Relaxed structures: AuCuSn2

Biaxial strain was applied to AuCuSn2 in the (10-10) plane. Positive strain is tensile. The atoms and the rest of the lattice relaxed, so that the only stress is the imposed one.

AuCuSn2 (P-3m1), -0.8% biaxial strain in the (10-10) plane, relaxed in PBE (VASP):
{"group": "C2/m", "cell": {"a": 7.542, "b": 4.275, "c": 5.293, "beta": 90.12}, "sites": [["Au", "2c", 0, 0, 0.5], ["Cu", "2a", 0, 0, 0], ["Sn", "4i", 0.1691, 0.5, 0.2286]]}

AuCuSn2 (P-3m1), -1.6% biaxial strain in the (10-10) plane, relaxed in PBE (VASP):
{"group": "C2/m", "cell": {"a": 7.616, "b": 4.241, "c": 5.25, "beta": 90.28}, "sites": [["Au", "2c", 0, 0, 0.5], ["Cu", "2a", 0, 0, 0], ["Sn", "4i", 0.1714, 0.5, 0.229]]}

AuCuSn2 (P-3m1), -2.4% biaxial strain in the (10-10) plane, relaxed in PBE (VASP):
{"group": "C2/m", "cell": {"a": 7.689, "b": 4.206, "c": 5.207, "beta": 90.45}, "sites": [["Au", "2c", 0, 0, 0.5], ["Cu", "2a", 0, 0, 0], ["Sn", "4i", 0.1737, 0.5, 0.2296]]}

AuCuSn2 (P-3m1), -2.4% biaxial strain in the (10-10) plane, other dimensions held, relaxed in PBE (VASP):
{"group": "C2/m", "cell": {"a": 7.464, "b": 4.206, "c": 5.207, "beta": 90.0}, "sites": [["Au", "2c", 0, 0, 0.5], ["Cu", "2a", 0, 0, 0], ["Sn", "4i", 0.17, 0.5, 0.7724]]}
